Relaxed structures: CaCl2

In CaCl2, every Ca atom was replaced by Sr or Cd. Each began in the structure of CaCl2, and the atoms and the lattice relaxed within its symmetry.

CaCl2 (Pnnm), relaxed in PBEsol (Quantum ESPRESSO):
{"group": "Pnnm", "cell": {"a": 6.194, "b": 6.411, "c": 4.125}, "sites": [["Ca", "2a", 0, 0, 0], ["Cl", "4g", 0.2276, 0.8336, 0.5]]}

CaCl2 (Pnnm), relaxed in LDA (CP2K):
{"group": "Pnnm", "cell": {"a": 6.028, "b": 6.264, "c": 4.095}, "sites": [["Ca", "2a", 0, 0, 0], ["Cl", "4g", 0.2479, 0.8547, 0.5]]}

SrCl2 (Pnnm), relaxed in PBE (VASP):
{"group": "Pnnm", "cell": {"a": 6.722, "b": 6.788, "c": 4.502}, "sites": [["Cl", "4g", 0.2073, 0.8178, 0.5], ["Sr", "2a", 0, 0, 0]]}

CdCl2 (Pnnm), relaxed in PBEsol (Quantum ESPRESSO):
{"group": "Pnnm", "cell": {"a": 5.975, "b": 6.321, "c": 3.878}, "sites": [["Cd", "2a", 0, 0, 0], ["Cl", "4g", 0.2362, 0.8423, 0.5]]}

CdCl2 (Pnnm), relaxed in PBE (VASP):
{"group": "Pnnm", "cell": {"a": 6.142, "b": 6.479, "c": 3.935}, "sites": [["Cd", "2a", 0, 0, 0], ["Cl", "4g", 0.2286, 0.8388, 0.5]]}

CdCl2 (Pnnm), relaxed in LDA (CP2K):
{"group": "Pnnm", "cell": {"a": 5.837, "b": 6.229, "c": 3.873}, "sites": [["Cd", "2a", 0, 0, 0], ["Cl", "4g", 0.2495, 0.8531, 0.5]]}

CdCl2 (Pnnm), held on the lattice of CaCl2, relaxed in PBEsol (Quantum ESPRESSO) (doubtful):
{"group": "Pnnm", "cell": {"a": 6.278, "b": 6.391, "c": 4.128}, "sites": [["Cd", "2a", 0, 0, 0], ["Cl", "4g", 0.1921, 0.8131, 0.5]]}

CdCl2 (Pnnm), held on the lattice of CaCl2, relaxed in PBE (VASP) (doubtful: a control may not isolate what it is meant to, or may not be quite as described):
{"group": "Pnnm", "cell": {"a": 6.382, "b": 6.511, "c": 4.196}, "sites": [["Cd", "2a", 0, 0, 0], ["Cl", "4g", 0.1913, 0.814, 0.5]]}
